Crystal record: CoPt2Cu (I4/mmm)

The starting structure is a calculated one from the Alexandria database (agm002332530).

Method
VASP relaxed the cell in r2SCAN, with PBE PAW potentials (Co, Cu, Pt), a 500 eV cutoff, Gaussian smearing of 0.1 eV. That geometry also served for v2-sregTM (VASP). A copy was also relaxed with PBEsol (VASP) and the machine-learned potential PET-OMat-S.

Computing times, on virtual CPUs of a shared Intel Xeon server
Method | k-points | One run
r2SCAN (VASP) | 12×12×12 | not given
PBEsol (VASP) | 12×12×12 | not given
v2-sregTM (VASP) | 12×12×12 | not given
PET-OMat-S | n/a | under 1 s on 1 CPU
PBEsol+DMFT (w2dynamics) | 10×10×10 | 6.3 min on 8 CPUs
One run is the wall time to compute the 4-atom cell from scratch, at fixed geometry with those k-points, plus any analysis of its bands, orbitals and charges, which differs between methods. DMFT's k-points and times are for primitive cells, which can have fewer atoms, and one run covers its bands and all the iterations of its loop.

r2SCAN tends to overstate a metal's moments. v2-sregTM is a simplified and regularised form of Tao and Mo's meta-GGA. The density of states is a broadened average over interpolated bands, and can be 20% or more from the value at the Fermi level itself. Bulk CoPt2Cu was computed with parallel spins. At its relaxed geometry under PBEsol, one antiparallel start ends about 75 meV per magnetic atom higher, and no other order was tried.

Structure
The crystal is tetragonal, I4/mmm (No. 139), with a = 3.857 Å, c = 7.240 Å. Its sites are Co 2a (0, 0, 0); Cu 2b (0, 0, 1/2); Pt 4d (0, 1/2, 1/4).

Properties
Property | Method and value
Formation energy (eV/atom) | r2SCAN gives −0.138, PBEsol gives −0.074, PET-OMat-S gives −0.091
Spin moment per atom (μB) | r2SCAN gives 0.66, PBEsol gives 0.63, v2-sregTM gives 0.60
Volume per atom (Å³) | r2SCAN gives 13.46, PBEsol gives 13.12, PET-OMat-S gives 13.66
Bulk modulus (GPa) | PBEsol gives 238, PET-OMat-S gives 189
Density of states at E_F (states/eV per atom) | r2SCAN gives 0.91, PBEsol gives 1.19, v2-sregTM gives 0.81
Shear modulus (GPa) | PBEsol gives 94, PET-OMat-S gives 77
Debye temperature from elasticity (K) | PBEsol gives 340, PET-OMat-S gives 310

It has no band gap in r2SCAN, and the states at the Fermi level are mainly Co d and Pt d. Dynamical mean-field theory (PBEsol+DMFT in w2dynamics; U = 7.3 eV and J = 0.88 eV on Co d) describes the paramagnet at 600 K. Such results depend on U and J. The paramagnet is a bad metal, in which d electrons of Co scatter too strongly to form quasiparticles, so it has no mass enhancement. It has unscreened d moments of up to 1.7 μB.

Stability
At 0 K, PBEsol finds no imaginary vibration at the zone centre.